Relaxed structures: Sb2S2Te

Biaxial strain was applied to Sb2S2Te in the (0001) plane. Positive strain is tensile. Indices refer to the conventional cell of the ordered crystal (R-3m). The atoms and the rest of the lattice relaxed, so that the only stress is the imposed one.

Sb2S2Te (R-3m), relaxed in optB86b-vdW (VASP):
{"group": "R-3m", "cell": {"a": 4.045, "c": 28.437}, "sites": [["S", "6c", 0, 0, 0.2109], ["Sb", "6c", 0, 0, 0.4076], ["Te", "3a", 0, 0, 0]]}

Sb2S2Te (R-3m), relaxed in PBEsol+D3 (SIESTA):
{"group": "R-3m", "cell": {"a": 4.028, "c": 26.985}, "sites": [["S", "6c", 0, 0, 0.2048], ["Sb", "6c", 0, 0, 0.4105], ["Te", "3a", 0, 0, 0]]}

Sb2S2Te (R-3m), -1.5% biaxial strain in the (0001) plane, relaxed in r2SCAN+D3(BJ) (VASP):
{"group": "R-3m", "cell": {"a": 3.959, "c": 29.145}, "sites": [["S", "6c", 0, 0, 0.2133], ["Sb", "6c", 0, 0, 0.406], ["Te", "3a", 0, 0, 0]]}

Sb2S2Te (R-3m), -1.5% biaxial strain in the (0001) plane, relaxed in rev-vdW-DF2 (Quantum ESPRESSO):
{"group": "R-3m", "cell": {"a": 3.993, "c": 28.81}, "sites": [["S", "6c", 0, 0, 0.2108], ["Sb", "6c", 0, 0, 0.4074], ["Te", "3a", 0, 0, 0]]}

Sb2S2Te (R-3m), -1.5% biaxial strain in the (0001) plane, relaxed in optB86b-vdW (VASP):
{"group": "R-3m", "cell": {"a": 3.984, "c": 28.92}, "sites": [["S", "6c", 0, 0, 0.2111], ["Sb", "6c", 0, 0, 0.4071], ["Te", "3a", 0, 0, 0]]}

Sb2S2Te (R-3m), -1.5% biaxial strain in the (0001) plane, relaxed in r2SCAN+D4 (VASP):
{"group": "R-3m", "cell": {"a": 3.965, "c": 29.342}, "sites": [["S", "6c", 0, 0, 0.2141], ["Sb", "6c", 0, 0, 0.4056], ["Te", "3a", 0, 0, 0]]}

Sb2S2Te (R-3m), -1.5% biaxial strain in the (0001) plane, relaxed in PBEsol+D3 (SIESTA):
{"group": "R-3m", "cell": {"a": 3.967, "c": 27.429}, "sites": [["S", "6c", 0, 0, 0.2049], ["Sb", "6c", 0, 0, 0.4101], ["Te", "3a", 0, 0, 0]]}

Sb2S2Te (R-3m), -0.75% biaxial strain in the (0001) plane, relaxed in r2SCAN+D3(BJ) (VASP):
{"group": "R-3m", "cell": {"a": 3.989, "c": 28.924}, "sites": [["S", "6c", 0, 0, 0.2133], ["Sb", "6c", 0, 0, 0.4062], ["Te", "3a", 0, 0, 0]]}

Sb2S2Te (R-3m), -0.75% biaxial strain in the (0001) plane, relaxed in rev-vdW-DF2 (Quantum ESPRESSO):
{"group": "R-3m", "cell": {"a": 4.023, "c": 28.572}, "sites": [["S", "6c", 0, 0, 0.2107], ["Sb", "6c", 0, 0, 0.4076], ["Te", "3a", 0, 0, 0]]}

Sb2S2Te (R-3m), -0.75% biaxial strain in the (0001) plane, relaxed in optB86b-vdW (VASP):
{"group": "R-3m", "cell": {"a": 4.014, "c": 28.68}, "sites": [["S", "6c", 0, 0, 0.211], ["Sb", "6c", 0, 0, 0.4074], ["Te", "3a", 0, 0, 0]]}

Sb2S2Te (R-3m), -0.75% biaxial strain in the (0001) plane, relaxed in r2SCAN+D4 (VASP):
{"group": "R-3m", "cell": {"a": 3.996, "c": 29.119}, "sites": [["S", "6c", 0, 0, 0.2141], ["Sb", "6c", 0, 0, 0.4058], ["Te", "3a", 0, 0, 0]]}

Sb2S2Te (R-3m), -0.75% biaxial strain in the (0001) plane, relaxed in PBEsol+D3 (SIESTA):
{"group": "R-3m", "cell": {"a": 3.998, "c": 27.215}, "sites": [["S", "6c", 0, 0, 0.2049], ["Sb", "6c", 0, 0, 0.4103], ["Te", "3a", 0, 0, 0]]}

Sb2S2Te (R-3m), +0.75% biaxial strain in the (0001) plane, relaxed in r2SCAN+D3(BJ) (VASP):
{"group": "R-3m", "cell": {"a": 4.049, "c": 28.472}, "sites": [["S", "6c", 0, 0, 0.2133], ["Sb", "6c", 0, 0, 0.4066], ["Te", "3a", 0, 0, 0]]}

Sb2S2Te (R-3m), +0.75% biaxial strain in the (0001) plane, relaxed in rev-vdW-DF2 (Quantum ESPRESSO):
{"group": "R-3m", "cell": {"a": 4.084, "c": 28.085}, "sites": [["S", "6c", 0, 0, 0.2104], ["Sb", "6c", 0, 0, 0.4082], ["Te", "3a", 0, 0, 0]]}

Sb2S2Te (R-3m), +0.75% biaxial strain in the (0001) plane, relaxed in optB86b-vdW (VASP):
{"group": "R-3m", "cell": {"a": 4.075, "c": 28.188}, "sites": [["S", "6c", 0, 0, 0.2108], ["Sb", "6c", 0, 0, 0.4079], ["Te", "3a", 0, 0, 0]]}

Sb2S2Te (R-3m), +0.75% biaxial strain in the (0001) plane, relaxed in r2SCAN+D4 (VASP):
{"group": "R-3m", "cell": {"a": 4.056, "c": 28.657}, "sites": [["S", "6c", 0, 0, 0.214], ["Sb", "6c", 0, 0, 0.4062], ["Te", "3a", 0, 0, 0]]}

Sb2S2Te (R-3m), +0.75% biaxial strain in the (0001) plane, relaxed in PBEsol+D3 (SIESTA):
{"group": "R-3m", "cell": {"a": 4.058, "c": 26.748}, "sites": [["S", "6c", 0, 0, 0.2048], ["Sb", "6c", 0, 0, 0.4108], ["Te", "3a", 0, 0, 0]]}

Sb2S2Te (R-3m), +1.5% biaxial strain in the (0001) plane, relaxed in r2SCAN+D3(BJ) (VASP):
{"group": "R-3m", "cell": {"a": 4.079, "c": 28.235}, "sites": [["S", "6c", 0, 0, 0.2132], ["Sb", "6c", 0, 0, 0.4069], ["Te", "3a", 0, 0, 0]]}

Sb2S2Te (R-3m), +1.5% biaxial strain in the (0001) plane, relaxed in rev-vdW-DF2 (Quantum ESPRESSO):
{"group": "R-3m", "cell": {"a": 4.115, "c": 27.839}, "sites": [["S", "6c", 0, 0, 0.2103], ["Sb", "6c", 0, 0, 0.4084], ["Te", "3a", 0, 0, 0]]}

Sb2S2Te (R-3m), +1.5% biaxial strain in the (0001) plane, relaxed in optB86b-vdW (VASP):
{"group": "R-3m", "cell": {"a": 4.105, "c": 27.935}, "sites": [["S", "6c", 0, 0, 0.2106], ["Sb", "6c", 0, 0, 0.4082], ["Te", "3a", 0, 0, 0]]}

Sb2S2Te (R-3m), +1.5% biaxial strain in the (0001) plane, relaxed in r2SCAN+D4 (VASP):
{"group": "R-3m", "cell": {"a": 4.086, "c": 28.42}, "sites": [["S", "6c", 0, 0, 0.2139], ["Sb", "6c", 0, 0, 0.4065], ["Te", "3a", 0, 0, 0]]}

Sb2S2Te (R-3m), +1.5% biaxial strain in the (0001) plane, relaxed in PBEsol+D3 (SIESTA):
{"group": "R-3m", "cell": {"a": 4.088, "c": 26.515}, "sites": [["S", "6c", 0, 0, 0.2047], ["Sb", "6c", 0, 0, 0.411], ["Te", "3a", 0, 0, 0]]}

Sb2S2Te (R-3m), +1.5% biaxial strain in the (0001) plane, other dimensions held, relaxed in r2SCAN+D3(BJ) (VASP):
{"group": "R-3m", "cell": {"a": 4.079, "c": 28.704}, "sites": [["S", "6c", 0, 0, 0.2147], ["Sb", "6c", 0, 0, 0.406], ["Te", "3a", 0, 0, 0]]}

Sb2S2Te (R-3m), +1.5% biaxial strain in the (0001) plane, other dimensions held, relaxed in rev-vdW-DF2 (Quantum ESPRESSO):
{"group": "R-3m", "cell": {"a": 4.115, "c": 28.335}, "sites": [["S", "6c", 0, 0, 0.2119], ["Sb", "6c", 0, 0, 0.4075], ["Te", "3a", 0, 0, 0]]}

Sb2S2Te (R-3m), +1.5% biaxial strain in the (0001) plane, other dimensions held, relaxed in optB86b-vdW (VASP):
{"group": "R-3m", "cell": {"a": 4.105, "c": 28.436}, "sites": [["S", "6c", 0, 0, 0.2122], ["Sb", "6c", 0, 0, 0.4073], ["Te", "3a", 0, 0, 0]]}

Sb2S2Te (R-3m), +1.5% biaxial strain in the (0001) plane, other dimensions held, relaxed in r2SCAN+D4 (VASP):
{"group": "R-3m", "cell": {"a": 4.086, "c": 28.875}, "sites": [["S", "6c", 0, 0, 0.2154], ["Sb", "6c", 0, 0, 0.4056], ["Te", "3a", 0, 0, 0]]}

Sb2S2Te (R-3m), +1.5% biaxial strain in the (0001) plane, other dimensions held, relaxed in PBEsol+D3 (SIESTA):
{"group": "R-3m", "cell": {"a": 4.088, "c": 26.984}, "sites": [["S", "6c", 0, 0, 0.2059], ["Sb", "6c", 0, 0, 0.4103], ["Te", "3a", 0, 0, 0]]}
